CsKNa2Mg4P4 (I4mm)

This crystal was derived from KNaMg2Bi2 (P4mm) by replacing 50% of the K by Cs in an ordered pattern, then replacing Bi by P.

Structure relaxed by HSE06 in the program VASP. Also run on that structure: mBJ (VASP). Relaxed separately: r2SCAN (VASP) and the machine-learned potential PET-OMAD-S.

Computing times, on virtual CPUs of a shared Intel Xeon server
Method | k-points | One run
HSE06 (VASP) | 3×3×3 | 4 min on 8 CPUs
r2SCAN (VASP) | 4×4×4 | 3.7 min on 1 CPU
mBJ (VASP) | 4×4×4 | 4.3 min on 1 CPU
TASK (VASP) | 4×4×4 | 2.8 min on 1 CPU
PBE0 (VASP) | 2×2×2 | 82 s on 2 CPUs
PET-OMAD-S | n/a | under 1 s on 1 CPU
One run is the wall time to compute the 12-atom cell from scratch, at fixed geometry with those k-points, plus any analysis of its bands, orbitals and charges, which differs between methods. Semilocal runs correct the energies, forces and stresses of HSE06 (VASP) for a coarse k-mesh, and a single run's time leaves them out.

The formation energy's elemental references include orthorhombic P. The HSE06 k-mesh is coarse, which can put its gap about 0.05 eV off.

Property | HSE06 | r2SCAN | PET-OMAD-S | mBJ
Band gap (eV) | 1.92 | 1.70 | n/a | 2.66
Formation energy (eV/atom) | −0.668 | −0.740 | −0.602 | n/a
Volume per atom (Å³) | 25.56 | 25.61 | 24.77 | n/a
Bulk modulus (GPa) | n/a | n/a | 25 | n/a
Harmonic-mean electron mass (m_e) | 0.224 | 0.244 | n/a | 0.373

In HSE06 the gap is nearly direct; the conduction edge is mainly P s and Na s. TASK in the program VASP disagrees on the harmonic-mean electron mass, giving 0.512 m_e.

At 0 K, PET-OMAD-S finds no imaginary vibration in a supercell of 48 atoms.

{"space_group": "I4mm (No. 107)", "abc_angstrom": [6.162, 6.162, 16.159], "angles": [90, 90, 90], "sites": [["Na", "4b", 0, 0.5, 0.172], ["Mg", "8c", 0.2505, 0.2505, 0.3173], ["Cs", "2a", 0, 0, 0.0105], ["K", "2a", 0, 0, 0.4981], ["P", "2a", 0, 0, 0.2275], ["P", "2a", 0, 0, 0.721], ["P", "4b", 0, 0.5, 0.4025]]}